Relaxed structures: Cd3HgZn4Te8

In Cd3HgZn4Te8, one Zn atom in 12 (site 2 of 4) was replaced by V or Ga. All runs used one cell of 48 atoms, in which the atoms and the lattice relaxed.

Cd3HgZn4Te8 (R3m), relaxed in r2SCAN:
{"group": "R3m", "cell": {"a": 4.473, "c": 88.267}, "sites": [["Cd", "3a", 0, 0, 0.126], ["Cd", "3a", 0, 0, 0.626], ["Cd", "3a", 0, 0, 0.876], ["Hg", "3a", 0, 0, 0.7486], ["Te", "3a", 0, 0, 0.0306], ["Te", "3a", 0, 0, 0.158], ["Te", "3a", 0, 0, 0.2804], ["Te", "3a", 0, 0, 0.4029], ["Te", "3a", 0, 0, 0.5305], ["Te", "3a", 0, 0, 0.658], ["Te", "3a", 0, 0, 0.7804], ["Te", "3a", 0, 0, 0.908], ["Zn", "3a", 0, 0, 0.0005], ["Zn", "3a", 0, 0, 0.2505], ["Zn", "3a", 0, 0, 0.373], ["Zn", "3a", 0, 0, 0.5005]]}

V substituting for Zn (site 2 of 4) in Cd3HgZn4Te8 (R3m), 1 in 12, spin-polarized, relaxed in r2SCAN:
48
Lattice="-6.7494 -3.8967 0.0018 6.729 -3.8614 -0.0009 2.2441 1.2956 29.378" pbc="T T T"
Zn 2.274 -3.852 0.024
Zn -2.262 -3.877 0.057
Zn 0.004 -0.009 0.056
Te -2.301 -3.885 2.714
Te 2.397 -3.781 2.676
Te -0.022 -0.038 2.713
V 0.087 -5.114 3.396
Zn -2.208 -1.332 3.529
Zn 2.235 -1.234 3.528
Te -0.062 -5.2 6.098
Te -2.271 -1.311 6.162
Te 2.222 -1.3 6.161
Hg 2.191 -6.452 7.209
Hg -0.02 -2.623 7.209
Hg 4.475 -2.581 7.245
Te 2.204 -6.469 10.029
Te -0.028 -2.603 10.029
Te 4.463 -2.588 10.054
Cd -2.274 -3.887 11.099
Cd 2.214 -3.886 11.106
Cd -0.01 -0.014 11.099
Te -2.274 -3.893 13.932
Te 2.219 -3.883 13.936
Te -0.016 -0.011 13.931
Zn -0.027 -5.18 14.732
Zn -2.262 -1.306 14.734
Zn 2.23 -1.294 14.733
Te -0.024 -5.178 17.379
Te -2.26 -1.305 17.381
Te 2.233 -1.293 17.38
Cd -4.504 -2.6 18.446
Cd -0.011 -2.589 18.445
Cd 4.483 -2.576 18.445
Te -4.508 -2.602 21.275
Te -0.014 -2.591 21.274
Te 4.481 -2.577 21.272
Zn -2.262 -3.886 22.076
Zn 2.235 -3.874 22.069
Zn -0.003 -0.004 22.075
Te -2.261 -3.884 24.723
Te 2.243 -3.869 24.714
Te -0.002 -0.004 24.723
Cd -0.001 -5.165 25.768
Cd -2.246 -1.297 25.794
Cd 2.247 -1.285 25.794
Te 0.004 -5.162 28.593
Te 4.474 -5.155 28.623
Te 2.245 -1.294 28.623

V substituting for Zn (site 2 of 4) in Cd3HgZn4Te8 (R3m), 1 in 12, spin-polarized, relaxed in PBEsol (doubtful: it relaxed to a cell whose proportions differ from the given one's by over 8%):
48
Lattice="-6.6768 -3.8549 -0.0028 6.6656 -3.8354 0.0014 2.2347 1.2902 29.097" pbc="T T T"
Zn -2.237 -3.85 0.044
Zn 2.226 -3.837 0.038
Zn -0.005 -0.005 0.046
Te -2.253 -3.857 2.692
Te 2.284 -3.804 2.685
Te -0.019 -0.017 2.694
V 0.033 -5.104 3.359
Zn -2.212 -1.305 3.485
Zn 2.211 -1.256 3.486
Te -0.013 -5.13 5.976
Te -2.226 -1.286 6.096
Te 2.221 -1.278 6.098
Hg 2.198 -6.391 7.147
Hg 0.001 -2.585 7.147
Hg 4.465 -2.545 7.151
Te 2.205 -6.402 9.934
Te -0.006 -2.573 9.934
Te 4.447 -2.555 9.939
Cd -2.233 -3.845 10.994
Cd 2.222 -3.84 10.997
Cd 0.001 -0.005 10.996
Te -2.229 -3.846 13.795
Te 2.221 -3.84 13.798
Te 0.002 -0.001 13.796
Zn -0.004 -5.125 14.583
Zn -2.222 -1.283 14.588
Zn 2.226 -1.276 14.59
Te -0.004 -5.125 17.212
Te -2.221 -1.283 17.216
Te 2.226 -1.276 17.217
Cd 2.221 -6.4 18.272
Cd 0.004 -2.56 18.272
Cd 4.452 -2.552 18.273
Te 2.218 -6.402 21.072
Te 0.001 -2.562 21.072
Te 4.449 -2.554 21.073
Zn -2.224 -3.844 21.858
Zn 2.226 -3.837 21.859
Zn 0.007 0.003 21.859
Te -2.224 -3.843 24.488
Te 2.228 -3.836 24.489
Te 0.007 0.002 24.489
Cd 0.004 -5.12 25.533
Cd -2.215 -1.28 25.546
Cd 2.232 -1.272 25.547
Te 0.001 -5.122 28.334
Te 4.444 -5.116 28.35
Te 2.228 -1.277 28.35

V substituting for Zn (site 2 of 4) in Cd3HgZn4Te8 (R3m), 1 in 12, spin-polarized, relaxed in HSE06:
48
Lattice="-6.7742 -3.9111 0.0002 6.7551 -3.878 -0.0001 2.2576 1.3034 29.4128" pbc="T T T"
Zn 2.289 -3.864 0.027
Zn -2.27 -3.887 0.051
Zn 0.008 -0.012 0.051
Te -2.322 -3.891 2.72
Te 2.407 -3.796 2.692
Te -0.021 -0.054 2.72
V 0.07 -5.145 3.418
Zn -2.221 -1.335 3.55
Zn 2.243 -1.245 3.55
Te -0.053 -5.216 6.155
Te -2.277 -1.321 6.201
Te 2.227 -1.301 6.201
Hg 2.202 -6.48 7.232
Hg -0.02 -2.631 7.232
Hg 4.484 -2.596 7.237
Te 2.219 -6.494 10.05
Te -0.023 -2.609 10.05
Te 4.484 -2.596 10.054
Cd -2.277 -3.906 11.098
Cd 2.232 -3.897 11.104
Cd -0.012 -0.008 11.098
Te -2.279 -3.908 13.935
Te 2.232 -3.897 13.938
Te -0.014 -0.009 13.935
Zn -0.024 -5.199 14.742
Zn -2.268 -1.31 14.743
Zn 2.241 -1.298 14.743
Te -0.02 -5.197 17.403
Te -2.266 -1.308 17.405
Te 2.244 -1.297 17.405
Cd -4.518 -2.609 18.455
Cd -0.009 -2.598 18.455
Cd 4.503 -2.586 18.454
Te -4.519 -2.609 21.288
Te -0.009 -2.598 21.288
Te 4.504 -2.585 21.287
Zn -2.264 -3.898 22.097
Zn 2.249 -3.887 22.089
Zn 0.002 -0.001 22.096
Te 2.257 -3.883 24.749
Te -2.262 -3.896 24.759
Te 0.005 0 24.759
Cd 0.005 -5.183 25.792
Cd 4.506 -5.175 25.813
Cd 2.262 -1.288 25.813
Te 0.015 -5.177 28.621
Te 4.498 -5.17 28.647
Te 2.263 -1.298 28.647

Ga substituting for Zn (site 2 of 4) in Cd3HgZn4Te8 (R3m), 1 in 12, spin-polarized, relaxed in r2SCAN:
48
Lattice="-6.7364 -3.8893 -0.0003 6.7365 -3.8895 0.0001 2.2464 1.2969 29.4324" pbc="T T T"
Zn -2.264 -3.88 0.012
Zn 2.262 -3.88 0.012
Zn -0.001 -0.021 0.012
Te -2.355 -3.828 2.669
Te 2.352 -3.828 2.67
Te -0.001 -0.125 2.669
Ga -0.001 -5.186 3.442
Zn -2.247 -1.297 3.527
Zn 2.244 -1.297 3.527
Te 0.001 -5.185 6.172
Te -2.246 -1.297 6.163
Te 2.245 -1.296 6.164
Hg -4.481 -2.599 7.259
Hg 0 -2.581 7.259
Hg 4.481 -2.599 7.257
Te 2.246 -6.481 10.076
Te 0.002 -2.593 10.076
Te 4.494 -2.592 10.074
Cd -2.245 -3.888 11.142
Cd 2.249 -3.888 11.141
Cd 0.001 0 11.142
Te -2.244 -3.888 13.972
Te 2.247 -3.888 13.972
Te 0.002 0.001 13.972
Zn 0.002 -5.185 14.772
Zn -2.244 -1.295 14.772
Zn 2.247 -1.296 14.772
Te 0.002 -5.184 17.419
Te 4.492 -5.185 17.419
Te 2.247 -1.297 17.419
Cd -4.49 -2.593 18.481
Cd 0 -2.591 18.481
Cd 4.494 -2.591 18.482
Te -4.49 -2.594 21.31
Te -0.001 -2.592 21.31
Te 4.493 -2.592 21.31
Zn -2.245 -3.889 22.11
Zn 2.246 -3.889 22.099
Zn 0 0 22.11
Te 2.246 -3.889 24.746
Te -2.245 -3.889 24.76
Te 0 0 24.76
Cd 0.005 -5.183 25.815
Cd 4.486 -5.183 25.815
Cd 2.246 -1.302 25.815
Te 0.012 -5.179 28.648
Te 4.478 -5.179 28.648
Te 2.245 -1.312 28.648

Ga substituting for Zn (site 2 of 4) in Cd3HgZn4Te8 (R3m), 1 in 12, spin-polarized, relaxed in PBEsol (doubtful: it relaxed to a cell whose proportions differ from the given one's by over 8%):
48
Lattice="-6.6706 -3.8513 -0.0013 6.6729 -3.8553 0.0006 2.2277 1.2862 29.1801" pbc="T T T"
Te -2.323 -3.795 2.64
Te 2.322 -3.798 2.639
Te 0 -0.116 2.641
Ga -0.002 -5.14 3.423
Zn 4.446 -5.14 3.504
Zn 2.222 -1.288 3.504
Te 0.008 -5.134 6.134
Te -2.222 -1.283 6.116
Te 2.226 -1.285 6.117
Hg -4.434 -2.575 7.209
Hg 0.001 -2.554 7.21
Hg 4.442 -2.574 7.203
Te -4.442 -2.565 9.997
Te 0.005 -2.566 9.998
Te 4.454 -2.567 9.993
Cd -2.219 -3.852 11.054
Cd 2.23 -3.851 11.054
Cd 6.675 -3.852 11.056
Te -2.219 -3.851 13.855
Te 2.229 -3.852 13.854
Te 0.003 0.002 13.855
Zn 0.005 -5.136 14.644
Zn -2.221 -1.282 14.643
Zn 2.227 -1.283 14.644
Te 0.006 -5.135 17.271
Te 4.452 -5.137 17.271
Te 2.228 -1.284 17.271
Cd -4.445 -2.568 18.324
Cd 0.002 -2.567 18.324
Cd 4.452 -2.568 18.325
Te -4.445 -2.568 21.124
Te 0.001 -2.566 21.124
Te 4.452 -2.568 21.125
Zn -2.221 -3.852 21.912
Zn 2.227 -3.853 21.9
Zn 0.002 0.001 21.913
Te -2.22 -3.852 24.544
Te 2.228 -3.852 24.529
Te 0.002 0.002 24.544
Cd 0.009 -5.134 25.589
Cd 4.446 -5.136 25.588
Cd 2.226 -1.29 25.588
Te 0.015 -5.13 28.395
Te 4.442 -5.131 28.394
Te 2.227 -1.295 28.394
Zn -0.01 -2.559 29.175
Zn 4.464 -2.561 29.175
Zn 2.227 1.269 29.176
